Relaxed structures: TiMoN2

In TiMoN2, one Ti atom in 9 was replaced by Nb, Sn or Hf. All runs used one cell of 36 atoms, in which the atoms and the lattice relaxed.

Nb substituting for Ti in TiMoN2 (P-3m1), 1 in 9, relaxed in PBEsol (VASP):
{"group": "R-3m", "cell": {"a": 8.509, "c": 16.67}, "sites": [["Mo", "3b", 0, 0, 0.5], ["Mo", "6c", 0, 0, 0.1684], ["Mo", "18g", 0, 0.332, 0.5], ["N", "18h", 0.1087, 0.5543, 0.7489], ["N", "18h", 0.111, 0.2221, 0.414], ["N", "18h", 0.111, 0.5555, 0.4139], ["Nb", "3a", 0, 0, 0], ["Ti", "6c", 0, 0, 0.3336], ["Ti", "18f", 0, 0.3331, 0]]}

Sn substituting for Ti in TiMoN2 (P-3m1), 1 in 9, relaxed in PBEsol (VASP):
{"group": "R-3m", "cell": {"a": 8.55, "c": 16.69}, "sites": [["Mo", "3b", 0, 0, 0.5], ["Mo", "6c", 0, 0, 0.1701], ["Mo", "18g", 0, 0.3381, 0.5], ["N", "18h", 0.102, 0.551, 0.7504], ["N", "18h", 0.1093, 0.5546, 0.082], ["N", "18h", 0.1101, 0.555, 0.4129], ["Sn", "3a", 0, 0, 0], ["Ti", "6c", 0, 0, 0.3343], ["Ti", "18f", 0, 0.3398, 0]]}

Hf substituting for Ti in TiMoN2 (P-3m1), 1 in 9, relaxed in PBEsol (VASP):
{"group": "R-3m", "cell": {"a": 8.535, "c": 16.673}, "sites": [["Hf", "3a", 0, 0, 0], ["Mo", "3b", 0, 0, 0.5], ["Mo", "6c", 0, 0, 0.1684], ["Mo", "18g", 0, 0.3335, 0.5], ["N", "18h", 0.106, 0.553, 0.7487], ["N", "18h", 0.1111, 0.2221, 0.4146], ["N", "18h", 0.1111, 0.5555, 0.414], ["Ti", "6c", 0, 0, 0.3337], ["Ti", "18f", 0, 0.3373, 0]]}
